Relaxed structures: WMoSe2S2

In WMoSe2S2, every W atom was replaced by Nb, Sn or Re. Each began in the structure of WMoSe2S2, and the atoms and the lattice relaxed within its symmetry.

NbMoSe2S2 (P3m1), relaxed in PBE+D3(BJ):
{"group": "P3m1", "cell": {"a": 3.288, "c": 12.27}, "sites": [["Mo", "1a", 0, 0, 0.5043], ["Nb", "1c", "2/3", "1/3", 0.0063], ["S", "1a", 0, 0, 0.1325], ["S", "1c", "2/3", "1/3", 0.6263], ["Se", "1a", 0, 0, 0.8637], ["Se", "1c", "2/3", "1/3", 0.3669]]}
